Relaxed structures: ScHfAu4

In ScHfAu4, every Au atom was replaced by Cu, Zn or Ag. Each began in the structure of ScHfAu4, and the atoms and the lattice relaxed within its symmetry.

ScHfAu4 (P4/mmm), relaxed in SOGGA (VASP):
{"group": "P4/mmm", "cell": {"a": 3.501, "c": 8.63}, "sites": [["Au", "2g", 0, 0, 0.3344], ["Au", "2h", 0.5, 0.5, 0.166], ["Hf", "1d", 0.5, 0.5, 0.5], ["Sc", "1a", 0, 0, 0]]}

ScHfAu4 (P4/mmm), relaxed in AM05 (VASP):
{"group": "P4/mmm", "cell": {"a": 3.512, "c": 8.649}, "sites": [["Au", "2g", 0, 0, 0.3348], ["Au", "2h", 0.5, 0.5, 0.1659], ["Hf", "1d", 0.5, 0.5, 0.5], ["Sc", "1a", 0, 0, 0]]}

ScHfAu4 (P4/mmm), relaxed in r2SCAN+SOC (our DFT code):
{"group": "P4/mmm", "cell": {"a": 3.544, "c": 8.684}, "sites": [["Au", "2g", 0, 0, 0.3348], ["Au", "2h", 0.5, 0.5, 0.1654], ["Hf", "1d", 0.5, 0.5, 0.5], ["Sc", "1a", 0, 0, 0]]}

ScHfAu4 (P4/mmm), relaxed in HSE06 (our DFT code):
{"group": "P4/mmm", "cell": {"a": 3.548, "c": 8.736}, "sites": [["Au", "2g", 0, 0, 0.3345], ["Au", "2h", 0.5, 0.5, 0.1653], ["Hf", "1d", 0.5, 0.5, 0.5], ["Sc", "1a", 0, 0, 0]]}

ScHfCu4 (P4/mmm), relaxed in PBEsol (our DFT code):
{"group": "P4/mmm", "cell": {"a": 3.256, "c": 8.244}, "sites": [["Cu", "2g", 0, 0, 0.3247], ["Cu", "2h", 0.5, 0.5, 0.1746], ["Hf", "1d", 0.5, 0.5, 0.5], ["Sc", "1a", 0, 0, 0]]}

ScHfCu4 (P4/mmm), relaxed in SOGGA (VASP):
{"group": "P4/mmm", "cell": {"a": 3.243, "c": 8.258}, "sites": [["Cu", "2g", 0, 0, 0.3247], ["Cu", "2h", 0.5, 0.5, 0.1758], ["Hf", "1d", 0.5, 0.5, 0.5], ["Sc", "1a", 0, 0, 0]]}

ScHfCu4 (P4/mmm), relaxed in AM05 (VASP):
{"group": "P4/mmm", "cell": {"a": 3.253, "c": 8.277}, "sites": [["Cu", "2g", 0, 0, 0.3251], ["Cu", "2h", 0.5, 0.5, 0.1759], ["Hf", "1d", 0.5, 0.5, 0.5], ["Sc", "1a", 0, 0, 0]]}

ScHfCu4 (P4/mmm), relaxed in r2SCAN+SOC (our DFT code):
{"group": "P4/mmm", "cell": {"a": 3.278, "c": 8.284}, "sites": [["Cu", "2g", 0, 0, 0.3261], ["Cu", "2h", 0.5, 0.5, 0.1753], ["Hf", "1d", 0.5, 0.5, 0.5], ["Sc", "1a", 0, 0, 0]]}

ScHfCu4 (P4/mmm), relaxed in HSE06 (our DFT code):
{"group": "P4/mmm", "cell": {"a": 3.305, "c": 8.356}, "sites": [["Cu", "2g", 0, 0, 0.3252], ["Cu", "2h", 0.5, 0.5, 0.1743], ["Hf", "1d", 0.5, 0.5, 0.5], ["Sc", "1a", 0, 0, 0]]}

ScHfZn4 (P4/mmm), relaxed in PBEsol (our DFT code):
{"group": "P4/mmm", "cell": {"a": 2.977, "c": 10.979}, "sites": [["Hf", "1d", 0.5, 0.5, 0.5], ["Sc", "1a", 0, 0, 0], ["Zn", "2g", 0, 0, 0.3225], ["Zn", "2h", 0.5, 0.5, 0.1798]]}

ScHfZn4 (P4/mmm), relaxed in SOGGA (VASP):
{"group": "P4/mmm", "cell": {"a": 2.973, "c": 10.934}, "sites": [["Hf", "1d", 0.5, 0.5, 0.5], ["Sc", "1a", 0, 0, 0], ["Zn", "2g", 0, 0, 0.3226], ["Zn", "2h", 0.5, 0.5, 0.1807]]}

ScHfZn4 (P4/mmm), relaxed in AM05 (VASP):
{"group": "P4/mmm", "cell": {"a": 2.978, "c": 10.997}, "sites": [["Hf", "1d", 0.5, 0.5, 0.5], ["Sc", "1a", 0, 0, 0], ["Zn", "2g", 0, 0, 0.3232], ["Zn", "2h", 0.5, 0.5, 0.1803]]}

ScHfZn4 (P4/mmm), relaxed in r2SCAN+SOC (our DFT code):
{"group": "P4/mmm", "cell": {"a": 3.005, "c": 10.993}, "sites": [["Hf", "1d", 0.5, 0.5, 0.5], ["Sc", "1a", 0, 0, 0], ["Zn", "2g", 0, 0, 0.3224], ["Zn", "2h", 0.5, 0.5, 0.1811]]}

ScHfZn4 (P4/mmm), relaxed in HSE06 (our DFT code):
{"group": "P4/mmm", "cell": {"a": 3.028, "c": 11.197}, "sites": [["Hf", "1d", 0.5, 0.5, 0.5], ["Sc", "1a", 0, 0, 0], ["Zn", "2g", 0, 0, 0.3236], ["Zn", "2h", 0.5, 0.5, 0.179]]}

ScHfAg4 (P4/mmm), relaxed in SOGGA (VASP):
{"group": "P4/mmm", "cell": {"a": 3.482, "c": 8.786}, "sites": [["Ag", "2g", 0, 0, 0.3313], ["Ag", "2h", 0.5, 0.5, 0.1689], ["Hf", "1d", 0.5, 0.5, 0.5], ["Sc", "1a", 0, 0, 0]]}

ScHfAg4 (P4/mmm), relaxed in AM05 (VASP):
{"group": "P4/mmm", "cell": {"a": 3.493, "c": 8.813}, "sites": [["Ag", "2g", 0, 0, 0.3316], ["Ag", "2h", 0.5, 0.5, 0.1688], ["Hf", "1d", 0.5, 0.5, 0.5], ["Sc", "1a", 0, 0, 0]]}

ScHfAg4 (P4/mmm), relaxed in r2SCAN+SOC (our DFT code):
{"group": "P4/mmm", "cell": {"a": 3.526, "c": 8.894}, "sites": [["Ag", "2g", 0, 0, 0.3314], ["Ag", "2h", 0.5, 0.5, 0.1684], ["Hf", "1d", 0.5, 0.5, 0.5], ["Sc", "1a", 0, 0, 0]]}

ScHfAg4 (P4/mmm), relaxed in HSE06 (our DFT code):
{"group": "P4/mmm", "cell": {"a": 3.543, "c": 8.933}, "sites": [["Ag", "2g", 0, 0, 0.3315], ["Ag", "2h", 0.5, 0.5, 0.1682], ["Hf", "1d", 0.5, 0.5, 0.5], ["Sc", "1a", 0, 0, 0]]}

ScHfCu4 (P4/mmm), held on the lattice of ScHfAu4, relaxed in r2SCAN (our DFT code):
{"group": "P4/mmm", "cell": {"a": 3.55, "c": 8.715}, "sites": [["Cu", "2g", 0, 0, 0.3383], ["Cu", "2h", 0.5, 0.5, 0.1774], ["Hf", "1d", 0.5, 0.5, 0.5], ["Sc", "1a", 0, 0, 0]]}

ScHfCu4 (P4/mmm), held on the lattice of ScHfAu4, relaxed in PBEsol (our DFT code):
{"group": "P4/mmm", "cell": {"a": 3.521, "c": 8.656}, "sites": [["Cu", "2g", 0, 0, 0.3372], ["Cu", "2h", 0.5, 0.5, 0.1773], ["Hf", "1d", 0.5, 0.5, 0.5], ["Sc", "1a", 0, 0, 0]]}

ScHfCu4 (P4/mmm), held on the lattice of ScHfAu4, relaxed in SOGGA (VASP):
{"group": "P4/mmm", "cell": {"a": 3.502, "c": 8.63}, "sites": [["Cu", "2g", 0, 0, 0.3365], ["Cu", "2h", 0.5, 0.5, 0.1785], ["Hf", "1d", 0.5, 0.5, 0.5], ["Sc", "1a", 0, 0, 0]]}

ScHfCu4 (P4/mmm), held on the lattice of ScHfAu4, relaxed in AM05 (VASP):
{"group": "P4/mmm", "cell": {"a": 3.512, "c": 8.649}, "sites": [["Cu", "2g", 0, 0, 0.3373], ["Cu", "2h", 0.5, 0.5, 0.1783], ["Hf", "1d", 0.5, 0.5, 0.5], ["Sc", "1a", 0, 0, 0]]}

ScHfCu4 (P4/mmm), held on the lattice of ScHfAu4, relaxed in r2SCAN+SOC (our DFT code):
{"group": "P4/mmm", "cell": {"a": 3.543, "c": 8.684}, "sites": [["Cu", "2g", 0, 0, 0.3381], ["Cu", "2h", 0.5, 0.5, 0.1768], ["Hf", "1d", 0.5, 0.5, 0.5], ["Sc", "1a", 0, 0, 0]]}

ScHfCu4 (P4/mmm), held on the lattice of ScHfAu4, relaxed in HSE06 (our DFT code):
{"group": "P4/mmm", "cell": {"a": 3.548, "c": 8.736}, "sites": [["Cu", "2g", 0, 0, 0.3361], ["Cu", "2h", 0.5, 0.5, 0.1748], ["Hf", "1d", 0.5, 0.5, 0.5], ["Sc", "1a", 0, 0, 0]]}
